Relaxed structures: NaTaO3

Hydrostatic pressure was applied to NaTaO3. The atoms and the lattice relaxed at each pressure.

NaTaO3 (Pm-3m), at 4 GPa, relaxed in LDA (VASP):
{"group": "Pm-3m", "cell": {"a": 3.902}, "sites": [["Na", "1a", 0, 0, 0], ["O", "3c", 0, 0.5, 0.5], ["Ta", "1b", 0.5, 0.5, 0.5]]}

NaTaO3 (Pm-3m), at 8 GPa, relaxed in LDA (VASP):
{"group": "Pm-3m", "cell": {"a": 3.881}, "sites": [["Na", "1a", 0, 0, 0], ["O", "3c", 0, 0.5, 0.5], ["Ta", "1b", 0.5, 0.5, 0.5]]}

NaTaO3 (Pm-3m), at 16 GPa, relaxed in LDA (VASP):
{"group": "Pm-3m", "cell": {"a": 3.843}, "sites": [["Na", "1a", 0, 0, 0], ["O", "3c", 0, 0.5, 0.5], ["Ta", "1b", 0.5, 0.5, 0.5]]}
